Relaxed structures: FeTe2

Films of FeTe2 with (010) faces were cut to different thicknesses. Each has the bulk's composition, and bare surfaces. The in-plane lattice was held at the bulk's, and all atoms relaxed.

The (010) surface of FeTe2 (Pnnm), 6.2 Å film, spin-polarized, relaxed in PBEsol (GPAW):
6
Lattice="3.834 0 0 0 5.1639 0 0 0 17.8007" pbc="T T F"
Te 0 3.902 6.295
Fe 1.917 2.683 7.428
Te 0 1.161 8.111
Te 1.917 3.743 9.69
Fe 0 0.101 10.372
Te 1.917 1.321 11.505

The (010) surface of FeTe2 (Pnnm), 9.2 Å film, spin-polarized, relaxed in PBEsol (GPAW):
9
Lattice="3.834 0 0 0 5.1639 0 0 0 20.8815" pbc="T T F"
Te 0 3.808 6.318
Fe 1.917 2.602 7.433
Te 0 1.096 8.14
Te 1.917 3.756 9.597
Fe 0 0 10.441
Te 1.917 1.408 11.285
Te 0 4.068 12.741
Fe 1.917 2.562 13.449
Te 0 1.356 14.563

The (010) surface of FeTe2 (Pnnm), 12.3 Å film, spin-polarized, relaxed in PBEsol (GPAW):
12
Lattice="3.834 0 0 0 5.1639 0 0 0 23.9623" pbc="T T F"
Te 0 3.846 6.3
Fe 1.917 2.642 7.428
Te 0 1.137 8.14
Te 1.917 3.798 9.585
Fe 0 0.031 10.435
Te 1.917 1.455 11.298
Te 0 4.037 12.664
Fe 1.917 2.613 13.527
Te 0 1.216 14.378
Te 1.917 3.719 15.822
Fe 0 0.06 16.534
Te 1.917 1.264 17.663

The (010) surface of FeTe2 (Pnnm), 15.4 Å film, spin-polarized, relaxed in PBEsol (GPAW):
15
Lattice="3.834 0 0 0 5.1639 0 0 0 27.0431" pbc="T T F"
Te 0 3.803 6.298
Fe 1.917 2.602 7.43
Te 0 1.096 8.136
Te 1.917 3.761 9.584
Fe 0 5.156 10.439
Te 1.917 1.414 11.295
Te 0 3.993 12.653
Fe 1.917 2.582 13.522
Te 0 1.171 14.39
Te 1.917 3.75 15.748
Fe 0 0.007 16.604
Te 1.917 1.403 17.459
Te 0 4.067 18.907
Fe 1.917 2.562 19.613
Te 0 1.361 20.745
